Crystal record: Mn5Pt3Ni4 (Pm)

This crystal was built from Fe5Pt3Ni4 (Pm; itself made from Fe3Pt by substitution) by replacing Fe by Mn.

Method
The geometry is from PBEsol (our DFT code, 420 eV cutoff) under symmetry constraints. Single-point runs followed with r2SCAN (VASP). Values from the machine-learned potential PET-OMat-S follow a separate relaxation.

Computing times, on virtual CPUs of a shared Intel Xeon (Granite Rapids) server
Method | k-points | One run
PBEsol (our DFT code) | 7×9×4 | 97 s on 16 CPUs
r2SCAN (VASP) | 7×9×4 | not given
PET-OMat-S | n/a | under 1 s on 1 CPU
One run is the wall time to compute the 12-atom cell from scratch, at fixed geometry with those k-points, plus any analysis of its bands, orbitals and charges, which differs between methods.

The formation energy's elemental references include antiferromagnetic fcc Mn. Bulk Mn5Pt3Ni4 was computed with parallel spins. At its relaxed geometry under PBEsol, one antiparallel start ends about 130 meV per magnetic atom lower, so the moment, gap and stability given are not the ground state's.

Structure
The crystal is monoclinic (Pm). Its primitive cell in POSCAR format:
Mn5Pt3Ni4
1.0
0 5.2262 -0.105
3.689 0 0
0 -2.5469 -7.7516
Mn Ni Pt
5 4 3
Direct
0.526 0 0.0072
0.1735 0.5 0.8376
0.8187 0 0.6737
0.4805 0.5 0.4914
0.9915 0.5 0.488
0.3378 0.5 0.1651
0.6691 0.5 0.8318
0.1647 0 0.3316
0.836 0.5 0.1659
0.0139 0 0.0044
0.3211 0 0.6658
0.6672 0 0.3376

Properties
Formation energy (eV/atom): PBEsol gives −0.064, PET-OMat-S gives −0.167
Spin moment per atom (μB): PBEsol gives 1.54, r2SCAN gives 1.88
Volume per atom (Å³): PBEsol gives 12.54, PET-OMat-S gives 12.98
Bulk modulus (GPa): PET-OMat-S gives 127

It has no band gap in PBEsol, and the states at the Fermi level are mainly Mn d and Ni d. Local-orbital PBEsol in the program CP2K has no result, as it didn't converge within the allowed steps.

Stability
At 0 K, PET-OMat-S finds no imaginary vibration in a supercell of 48 atoms.